Relaxed structures: Al

Films of Al with (111) faces were cut to different thicknesses. Each has the bulk's composition, and bare surfaces. The in-plane lattice was held at the bulk's, and all atoms relaxed.

The (111) surface of Al (Fm-3m), 4.7 Å film, relaxed in PBE (ABINIT):
2
Lattice="2.8526 0 0 -1.4263 2.4704 0 0 0 15.3332" pbc="T T F"
Al 0 1.647 6.469
Al 1.426 0.823 8.864

The (111) surface of Al (Fm-3m), 18.7 Å film, relaxed in PBE (ABINIT):
8
Lattice="2.8526 0 0 -1.4263 2.4704 0 0 0 29.3325" pbc="T T F"
Al 0 1.647 6.437
Al 1.426 0.823 8.798
Al 0 0 11.134
Al 0 1.647 13.486
Al 1.426 0.823 15.847
Al 0 0 18.199
Al 0 1.647 20.534
Al 1.426 0.823 22.895
